Trigonal KSbTe2 from first principles

KSbTe2 was modelled from NaSbTe2 (R-3m) by replacing Na by K.

We optimised the atoms and lattice with plane-wave r2SCAN in VASP, keeping the symmetry. We then ran G0W0@r2SCAN (VASP) on the result.

Computing times, on virtual CPUs of a shared Intel Xeon server
Method | k-points | One run
r2SCAN (VASP) | 8×8×8 | 2.5 min on 1 CPU
MVS (VASP) | 8×8×8 | 2.4 min on 1 CPU
M06-SX (VASP) | 4×4×4 | 4.9 min on 2 CPUs
HSE06 (VASP) | 4×4×4 | 2.1 min on 12 CPUs
G0W0@r2SCAN (VASP) | 4×4×4 | 6.8 min on 16 CPUs
One run is the wall time to compute the 4-atom cell from scratch, at fixed geometry with those k-points, plus any analysis of its bands, orbitals and charges, which differs between methods. Semilocal runs correct the energies, forces and stresses of HSE06 (VASP) for a coarse k-mesh, and a single run's time leaves them out.

The G0W0@r2SCAN k-mesh misses a band edge, which was reached by a step of 0.22 eV along the r2SCAN bands. Spin-orbit coupling is left out of the gap, though the crystal holds Sb and Te. A mobility here is the drift mobility that phonons alone allow, with no impurities, defects or alloy disorder; a Hall mobility can be 0.6 to 2 times that. It is from the Boltzmann equation at the r2SCAN geometry, with bands fitted to a separate HSE06 run and spin–orbit coupling added. The phonons and couplings are PBEsol's, as the program for them takes no meta-GGA. The phonons are adjusted to match the speeds of sound and zone-centre vibrations of r2SCAN (VASP), and PBEsol's permittivity is lowered by a rule tuned to measured ones. In tests with r2SCAN the mobility was 0.7 to 1.2 times the highest measured one for the purest crystals (Si, Ge, GaAs and InP). Across 33 crystals this ratio was typically 1.3, as it was with PBEsol, and between 0.8 and 5 in four cases out of five. A change of under about 10% can be numerical.

data_KSbTe2
_symmetry_space_group_name_H-M 'R-3m'
_symmetry_Int_Tables_number 166
_cell_length_a 4.478
_cell_length_b 4.478
_cell_length_c 24.784
_cell_angle_alpha 90
_cell_angle_beta 90
_cell_angle_gamma 120
loop_
_atom_site_label
_atom_site_fract_x
_atom_site_fract_y
_atom_site_fract_z
K1 0 0 0
Sb1 0 0 0.5
Te1 0 0 0.2359

Method | Band gap (eV) | Formation energy (eV/atom) | Volume per atom (Å³) | Electron mobility at 300 K (mean over directions), in cm²/(V s)
r2SCAN | 0.96 | −0.617 | 35.86 | 208
G0W0@r2SCAN | 1.32 | n/a | n/a | n/a

In r2SCAN the gap is indirect; the valence edge is mainly Te p and Sb s; the conduction edge is mainly Sb p and Te s. The machine-learned potential PET-OMAD-S+D3(BJ) disagrees on the volume per atom, giving 32.79 Å³. mBJ in the program VASP has no result, as it failed a test of convergence.

At 0 K, r2SCAN finds no imaginary vibration at the zone centre.